Relaxed structures: KLaSiS4

A uniaxial stress strained KLaSiS4 along [100]. Positive strain is tensile. Indices refer to the conventional cell of the ordered crystal (P21/m). The atoms and the rest of the lattice relaxed, so that the only stress is the imposed one.

KLaSiS4 (P21/m), -0.5% uniaxial strain along [100], relaxed in r2SCAN (VASP):
{"group": "P2_1/m", "cell": {"a": 6.579, "b": 6.625, "c": 8.727, "beta": 107.15}, "sites": [["K", "2e", 0.2759, 0.75, 0.0666], ["La", "2e", 0.2323, 0.75, 0.5514], ["S", "2e", 0.3908, 0.25, 0.5606], ["S", "2e", 0.4091, 0.25, 0.1622], ["S", "4f", 0.0033, 0.5006, 0.2727], ["Si", "2e", 0.2129, 0.25, 0.3128]]}

KLaSiS4 (P21/m), -0.5% uniaxial strain along [100], relaxed in PBEsol (VASP):
{"group": "P2_1/m", "cell": {"a": 6.473, "b": 6.511, "c": 8.706, "beta": 107.3}, "sites": [["K", "2e", 0.275, 0.75, 0.067], ["La", "2e", 0.2318, 0.75, 0.5504], ["S", "2e", 0.3885, 0.25, 0.562], ["S", "2e", 0.4097, 0.25, 0.1612], ["S", "4f", 0.0037, 0.0051, 0.7282], ["Si", "2e", 0.2101, 0.25, 0.3121]]}

KLaSiS4 (P21/m), -1% uniaxial strain along [100], relaxed in r2SCAN (VASP):
{"group": "P2_1/m", "cell": {"a": 6.546, "b": 6.632, "c": 8.744, "beta": 107.22}, "sites": [["K", "2e", 0.2768, 0.75, 0.0671], ["La", "2e", 0.2314, 0.75, 0.5506], ["S", "2e", 0.3896, 0.25, 0.56], ["S", "2e", 0.4095, 0.25, 0.1623], ["S", "4f", 0.0019, 0.5007, 0.2719], ["Si", "2e", 0.212, 0.25, 0.3121]]}

KLaSiS4 (P21/m), -1% uniaxial strain along [100], relaxed in PBEsol (VASP):
{"group": "P2_1/m", "cell": {"a": 6.44, "b": 6.518, "c": 8.724, "beta": 107.38}, "sites": [["K", "2e", 0.2761, 0.75, 0.0675], ["La", "2e", 0.2307, 0.75, 0.5494], ["S", "2e", 0.3871, 0.25, 0.5612], ["S", "2e", 0.4105, 0.25, 0.1615], ["S", "4f", 0.0052, 0.0051, 0.7291], ["Si", "2e", 0.2092, 0.25, 0.3112]]}

KLaSiS4 (P21/m), -1.5% uniaxial strain along [100], relaxed in r2SCAN (VASP):
{"group": "P2_1/m", "cell": {"a": 6.513, "b": 6.64, "c": 8.762, "beta": 107.3}, "sites": [["K", "2e", 0.2778, 0.75, 0.0676], ["La", "2e", 0.2302, 0.75, 0.5496], ["S", "2e", 0.3884, 0.25, 0.5592], ["S", "2e", 0.4103, 0.25, 0.1627], ["S", "4f", 0.0004, 0.5007, 0.2711], ["Si", "2e", 0.2113, 0.25, 0.3113]]}

KLaSiS4 (P21/m), -1.5% uniaxial strain along [100], relaxed in PBEsol (VASP):
{"group": "P2_1/m", "cell": {"a": 6.408, "b": 6.524, "c": 8.743, "beta": 107.48}, "sites": [["K", "2e", 0.2773, 0.75, 0.0682], ["La", "2e", 0.2295, 0.75, 0.5485], ["S", "2e", 0.3856, 0.25, 0.5603], ["S", "2e", 0.4111, 0.25, 0.1618], ["S", "4f", 0.0069, 0.0051, 0.7301], ["Si", "2e", 0.2082, 0.25, 0.3103]]}

KLaSiS4 (P21/m), -1.5% uniaxial strain along [100], other dimensions held, relaxed in r2SCAN (VASP):
{"group": "P2_1/m", "cell": {"a": 6.513, "b": 6.617, "c": 8.699, "beta": 106.83}, "sites": [["K", "2e", 0.2779, 0.75, 0.0673], ["La", "2e", 0.2307, 0.75, 0.55], ["S", "2e", 0.3871, 0.25, 0.5596], ["S", "2e", 0.4126, 0.25, 0.1612], ["S", "4f", 0.0018, 0.5012, 0.2703], ["Si", "2e", 0.2123, 0.25, 0.3106]]}

KLaSiS4 (P21/m), -1.5% uniaxial strain along [100], other dimensions held, relaxed in PBEsol (VASP):
{"group": "P2_1/m", "cell": {"a": 6.408, "b": 6.504, "c": 8.677, "beta": 106.99}, "sites": [["K", "2e", 0.2774, 0.75, 0.0677], ["La", "2e", 0.2298, 0.75, 0.5488], ["S", "2e", 0.3844, 0.25, 0.5608], ["S", "2e", 0.4139, 0.25, 0.1604], ["S", "4f", 0.0053, 0.0056, 0.7309], ["Si", "2e", 0.2095, 0.25, 0.3096]]}
